Trigonal Zr2Pt2Se7Te from first principles

The starting structure is that of PtSe2 (P-3m1), with 1/8 of the Se replaced by Te and 1/2 of the Pt replaced by Zr in one ordered arrangement.

The geometry is from r2SCAN+D3(BJ) (our DFT code, 500 eV cutoff) under symmetry constraints. Values from the hybrid HSE06+D3(BJ) (our DFT code) and rVV10 (our DFT code) follow a separate relaxation.

Computing times, on virtual CPUs of a shared AMD EPYC server
Method | k-points | One run
r2SCAN+D3(BJ) (our DFT code) | 9×9×1 | 76 s on 1 CPU
rVV10 (our DFT code) | 9×9×1 | 41 s on 1 CPU
TM (VASP) | 9×9×1 | not given
r2SCAN+rVV10 (VASP) | 9×9×1 | not given
HSE06+D3(BJ) (our DFT code) | 9×9×1 | 72 s on 6 CPUs
One run is the wall time to compute the 12-atom cell from scratch, at fixed geometry with those k-points, plus any analysis of its bands, orbitals and charges, which differs between methods.

HSE06+D3(BJ) (our DFT code): In tests on layered crystals, this functional made a layer's own lattice about 1% too small, and put the layers about 3% too close. HSE06+D3(BJ) tends to make a metal's bands too wide and its moments too large, so a GGA is often nearer to measurement. The density of states is a broadened average over interpolated bands, and can be 20% or more from the value at the Fermi level itself.

data_Zr2Pt2Se7Te
_symmetry_space_group_name_H-M 'P3m1'
_symmetry_Int_Tables_number 156
_cell_length_a 3.789
_cell_length_b 3.789
_cell_length_c 23.121
_cell_angle_alpha 90
_cell_angle_beta 90
_cell_angle_gamma 120
loop_
_atom_site_label
_atom_site_fract_x
_atom_site_fract_y
_atom_site_fract_z
Se1 0.6667 0.3333 0.1727
Se2 0.3333 0.6667 0.0491
Se3 0.6667 0.3333 0.4393
Se4 0.3333 0.6667 0.3083
Se5 0.6667 0.3333 0.6994
Se6 0.3333 0.6667 0.5748
Se7 0.6667 0.3333 0.9396
Zr1 0 0 0.2408
Zr2 0 0 0.507
Te1 0.3333 0.6667 0.8185
Pt1 0 0 0.9939
Pt2 0 0 0.7566

At 0 K, r2SCAN+D3(BJ) finds no imaginary vibration at the zone centre.

Property | r2SCAN+D3(BJ) | HSE06+D3(BJ) | rVV10
Formation energy (eV/atom) | −0.993 | −0.991 | −0.818
Volume per atom (Å³) | 23.96 | 22.11 | 24.71
Bulk modulus (GPa) | n/a | 57 | 42
Density of states within 0.4 eV of E_F (states/eV per atom) | 0.18 | 0.15 | 0.29

It has no band gap in r2SCAN+D3(BJ), and the states at the Fermi level are mainly Zr d and Se p. It has none in HSE06+D3(BJ) either. The tight-binding model GFN1-xTB has no result, as it relaxes the parent to another structure.